Crystal record: Mn9Fe3Co2Ge2 (Pm)

Mn9Fe3Co2Ge2 was derived from Fe6CoGe (R-3m) by replacing 75% of the Fe by Mn in an ordered pattern. Under r2SCAN, the cell relaxed in another spin state than its last run found. The relaxed state has a net moment of 31.3 μB per cell, against 29.0, and lies 0.575 eV per cell higher. The last r2SCAN run on this cell left a force of 0.84 eV/Å and a stress of 2.6 GPa, so it isn't at rest in the electronic state that this run found. That state may be a false one, with values that are far off.

Method
The geometry is from r2SCAN (500 eV cutoff) under symmetry constraints. Values from the machine-learned potential MACE-MPA-0 follow a separate relaxation.

Computing times, on virtual CPUs of a shared AMD EPYC server
Method | k-points | One run
r2SCAN | 8×5×5 | 4.3 min on 4 CPUs
r2SCAN (second run) | 8×5×5 | 3.8 min on 4 CPUs
MACE-MPA-0 | n/a | under 1 s on 1 CPU
One run is the wall time to compute the 16-atom cell from scratch, at fixed geometry with those k-points, plus any analysis of its bands, orbitals and charges, which differs between methods.

r2SCAN tends to overstate a metal's moments. The formation energy's elemental references include antiferromagnetic fcc Mn. The spins were started parallel, and another order may lie lower.

Structure
The crystal is monoclinic (Pm). Its primitive cell in POSCAR format:
Mn9Fe3Co2Ge2
1.0
2.0506 3.5517 0
6.1641 -3.5588 -0.0088
2.062 -1.1905 -6.705
Mn Fe Co Ge
9 3 2 2
Direct
0.5 0.6217 0.6371
0 0.1198 0.6374
0.5 0.3793 0.3606
0 0.8794 0.3622
0.5 0.253 0.7433
0 0.3725 0.8893
0.5 0.8696 0.8863
0 0.6293 0.1139
0.5 0.1276 0.1153
0.5 0.748 0.2564
0 0.2468 0.2583
0 0.7531 0.7411
0 0.0005 0.9993
0.5 0.5001 0.9995
0 0.4997 0.5005
0.5 0.9996 0.4993

Properties
Property | Method and value
Formation energy (eV/atom) | MACE-MPA-0 gives −0.019
Volume per atom (Å³) | MACE-MPA-0 gives 11.80
Bulk modulus (GPa) | MACE-MPA-0 gives 120

The hybrid HSE06 in a DFT program has no result, as its electronic state failed the program's own checks. The hybrid HISS in a DFT program has no result, as its electronic state failed the program's own checks.

Stability
At 0 K, MACE-MPA-0 finds no imaginary vibration in a supercell of 32 atoms. Its r2SCAN energy of mixing from Fe6CoGe and Mn6CoGe in the R-3m structure is −33 meV/atom.